Relaxed structures: Fe5Al8

In Fe5Al8, one Al atom in 16 (12-fold site) was replaced by Mo or Pd. All runs used one cell of 26 atoms, in which the atoms and the lattice relaxed.

Mo substituting for Al (12-fold site) in Fe5Al8 (I-43m), 1 in 16, spin-polarized, relaxed in PBEsol:
{"group": "R3m", "cell": {"a": 12.438, "c": 7.499}, "sites": [["Al", "9b", 0.0955, 0.1909, 0.5552], ["Al", "9b", 0.1374, 0.0687, 0.0636], ["Al", "9b", 0.2174, 0.4348, 0.0524], ["Al", "18c", 0.0368, 0.3452, 0.7029], ["Fe", "3a", 0, 0, 0.3452], ["Fe", "9b", 0.095, 0.5475, 0.901], ["Fe", "9b", 0.1076, 0.5538, 0.5564], ["Fe", "9b", 0.2108, 0.4217, 0.4274], ["Mo", "3a", 0, 0, 0.7697]]}

Mo substituting for Al (12-fold site) in Fe5Al8 (I-43m), 1 in 16, spin-polarized, relaxed in r2SCAN (doubtful):
{"group": "R3m", "cell": {"a": 12.565, "c": 7.583}, "sites": [["Al", "9b", 0.0956, 0.1911, 0.5573], ["Al", "9b", 0.1366, 0.0683, 0.0604], ["Al", "9b", 0.2179, 0.4358, 0.052], ["Al", "18c", 0.0358, 0.3463, 0.7043], ["Fe", "3a", 0, 0, 0.3415], ["Fe", "9b", 0.0966, 0.5483, 0.9027], ["Fe", "9b", 0.1054, 0.5527, 0.5575], ["Fe", "9b", 0.2118, 0.4236, 0.4252], ["Mo", "3a", 0, 0, 0.7674]]}

Pd substituting for Al (12-fold site) in Fe5Al8 (I-43m), 1 in 16, spin-polarized, relaxed in PBEsol:
{"group": "R3m", "cell": {"a": 12.451, "c": 7.465}, "sites": [["Al", "9b", 0.0867, 0.1734, 0.5679], ["Al", "9b", 0.139, 0.0695, 0.0605], ["Al", "9b", 0.2169, 0.4338, 0.0551], ["Al", "18c", 0.0379, 0.3424, 0.691], ["Fe", "3a", 0, 0, 0.3335], ["Fe", "9b", 0.0968, 0.5484, 0.9054], ["Fe", "9b", 0.0991, 0.5495, 0.5623], ["Fe", "9b", 0.209, 0.418, 0.428], ["Pd", "3a", 0, 0, 0.7828]]}

Pd substituting for Al (12-fold site) in Fe5Al8 (I-43m), 1 in 16, spin-polarized, relaxed in r2SCAN:
{"group": "R3m", "cell": {"a": 12.555, "c": 7.529}, "sites": [["Al", "9b", 0.0869, 0.1737, 0.5689], ["Al", "9b", 0.1397, 0.0699, 0.0626], ["Al", "9b", 0.2172, 0.4344, 0.0592], ["Al", "18c", 0.0358, 0.342, 0.6866], ["Fe", "3a", 0, 0, 0.3344], ["Fe", "9b", 0.097, 0.5485, 0.9043], ["Fe", "9b", 0.0987, 0.5493, 0.5634], ["Fe", "9b", 0.2097, 0.4195, 0.4292], ["Pd", "3a", 0, 0, 0.7834]]}
